Relaxed structures: CoPt

Films of CoPt with (11-20) faces were cut to different thicknesses. Each has the bulk's composition, and bare surfaces. Indices refer to the conventional cell of the ordered crystal (R-3m). On the cubic axes of the simpler crystal in which Co and Pt aren't told apart, (11-20) is of the type {110}. The in-plane lattice was held at the bulk's, and all atoms relaxed.

CoPt (R-3m), spin-polarized, relaxed in PBE:
{"group": "R-3m", "cell": {"a": 2.705, "c": 12.918}, "sites": [["Co", "3a", 0, 0, 0], ["Pt", "3b", 0, 0, 0.5]]}

The (11-20) surface of CoPt (R-3m), 4.1 Å film, spin-polarized, relaxed in PBE:
6
Lattice="4.5806 0.0004 0 -1.598 4.4046 0 0 0 15.7034" pbc="T T F"
Pt 2.29 0 6.526
Co -0.799 2.202 6.71
Co 0 0 7.852
Pt 1.491 2.203 7.852
Co -0.799 2.202 8.993
Pt 2.29 0 9.177

The (11-20) surface of CoPt (R-3m), 5.4 Å film, spin-polarized, relaxed in PBE:
8
Lattice="4.5806 0.0004 0 -1.598 4.4046 0 0 0 17.0551" pbc="T T F"
Pt 2.29 0 6.518
Co -0.799 2.202 6.8
Co 0 0 7.801
Pt 1.491 2.203 7.771
Pt 2.29 0 9.284
Co -0.799 2.202 9.255
Co 0 0 10.255
Pt 1.491 2.203 10.537

The (11-20) surface of CoPt (R-3m), 6.8 Å film, spin-polarized, relaxed in PBE:
10
Lattice="4.5806 0.0004 0 -1.598 4.4046 0 0 0 18.4068" pbc="T T F"
Pt 2.29 0 6.542
Co -0.799 2.202 6.778
Co 0 0 7.848
Pt 1.491 2.203 7.766
Pt 2.29 0 9.203
Co -0.799 2.202 9.203
Co 0 0 10.559
Pt 1.491 2.203 10.641
Co -0.799 2.202 11.629
Pt 2.29 0 11.865

The (11-20) surface of CoPt (R-3m), 8.1 Å film, spin-polarized, relaxed in PBE:
12
Lattice="4.5806 0.0004 0 -1.598 4.4046 0 0 0 19.7585" pbc="T T F"
Pt 2.29 0 6.512
Co -0.799 2.202 6.797
Co 0 0 7.842
Pt 1.491 2.203 7.784
Pt 2.29 0 9.196
Co -0.799 2.202 9.247
Co 0 0 10.511
Pt 1.491 2.203 10.563
Co -0.799 2.202 11.916
Pt 2.29 0 11.974
Co 0 0 12.962
Pt 1.491 2.203 13.247
